Relaxed structures: TeSe2

One point defect at a time was put into TeSe2: Se vacancy; Li interstitial. The perfect cell has 24 atoms. Its lattice was held, and the atoms relaxed.

A neutral Se vacancy in TeSe2 (C2), 24-atom cell, relaxed in r2SCAN+D3(BJ):
23
Lattice="-1.0671 3.8595 8.3141 1.0025 6.6552 -6.5782 -8.4338 -5.1194 -2.0186" pbc="T T T"
Se -6.933 3.081 -5.961
Te -5.423 1.388 -4.821
Se -2.583 3.229 -4.826
Se -7.087 -0.51 -4.248
Te -1.202 6.526 -3.234
Se -2.878 4.572 -2.836
Te -7.833 -4.454 -2.116
Se -5.34 2.63 -1.446
Te -7.979 0.764 -1.185
Se -1.004 2.621 -0.903
Te -3.803 0.652 -0.702
Se -5.455 -1.24 -0.228
Se -0.936 7.901 -0.013
Te -3.817 5.921 0.192
Se -5.49 3.979 0.577
Se -1.302 3.954 1.085
Se -1.288 9.233 1.973
Se -7.949 1.786 2.24
Se -3.731 1.799 2.57
Te -7.115 -0.347 3.363
Te -2.211 5.074 4.249
Se -3.999 3.19 4.523
Se -6.411 1.21 6.013

A neutral Se vacancy in TeSe2 (C2), 24-atom cell, relaxed in rVV10:
23
Lattice="-1.053 4.0104 8.2284 0.9858 6.7677 -6.4422 -8.4201 -5.2513 -2.0421" pbc="T T T"
Se -6.921 3.139 -5.816
Se -2.645 3.298 -4.802
Te -5.368 1.378 -4.675
Se -7.125 -0.578 -4.169
Te -1.165 6.683 -3.137
Se -2.947 4.684 -2.733
Te -7.827 -4.592 -2.196
Se -5.348 2.664 -1.427
Te -7.939 0.745 -1.178
Se -1.092 2.669 -0.922
Te -3.78 0.627 -0.62
Se -5.529 -1.309 -0.191
Se -1.006 8.042 -0.016
Te -3.741 6.046 0.253
Se -5.535 4.083 0.652
Se -1.339 4.022 1.187
Se -7.932 1.923 2.072
Se -1.328 9.441 2.057
Se -3.715 1.906 2.508
Te -6.899 -0.26 3.11
Te -2.138 5.275 4.231
Se -3.965 3.33 4.554
Se -6.356 1.261 5.863

A neutral Li interstitial in TeSe2 (C2), 24-atom cell, relaxed in r2SCAN+D3(BJ):
25
Lattice="-1.0671 3.8595 8.3141 1.0025 6.6552 -6.5782 -8.4338 -5.1194 -2.0186" pbc="T T T"
Se -6.849 3.288 -5.474
Se -2.723 3.188 -4.85
Te -5.434 1.25 -4.66
Se -7.171 -0.639 -4.323
Te -1.274 6.406 -3.137
Se -2.992 4.524 -2.805
Se -5.27 2.545 -1.46
Te -8.03 0.678 -1.203
Se -1.109 2.35 -1.084
Te -3.756 0.559 -0.734
Se -5.521 -1.35 -0.381
Se -1.082 7.749 -0.033
Te -3.833 5.877 0.204
Se -5.492 3.912 0.546
Li -1.441 1.835 1.407
Se -1.512 4.28 1.51
Se -1.307 9.101 1.932
Se -7.957 1.879 1.961
Se -3.722 1.718 2.57
Te -6.482 -0.103 2.745
Se -8.196 -2.02 3.112
Te -2.3 5.108 4.322
Se -4.005 3.258 4.667
Se -6.371 1.179 5.916
Te -9.024 -0.752 6.046

A neutral Li interstitial in TeSe2 (C2), 24-atom cell, relaxed in rVV10:
25
Lattice="-1.053 4.0104 8.2284 0.9858 6.7677 -6.4422 -8.4201 -5.2513 -2.0421" pbc="T T T"
Se -6.858 3.354 -5.379
Se -2.752 3.243 -4.883
Te -5.283 1.257 -4.575
Se -7.184 -0.644 -4.25
Te -1.169 6.473 -2.959
Se -3.077 4.613 -2.781
Se -5.356 2.619 -1.459
Te -7.856 0.737 -1.226
Se -1.123 2.545 -1.023
Te -3.714 0.577 -0.66
Se -5.596 -1.333 -0.276
Se -1.154 7.954 -0.015
Te -3.785 6.031 0.232
Se -5.612 4.051 0.618
Se -1.414 4.139 1.051
Li -1.476 1.674 1.537
Se -7.988 1.951 1.88
Se -1.387 9.354 2.035
Se -3.816 1.84 2.587
Te -6.383 -0.07 2.747
Se -8.23 -2.008 3.096
Te -2.139 5.274 4.165
Se -4.009 3.328 4.591
Se -6.418 1.273 5.864
Te -8.902 -0.728 6.051
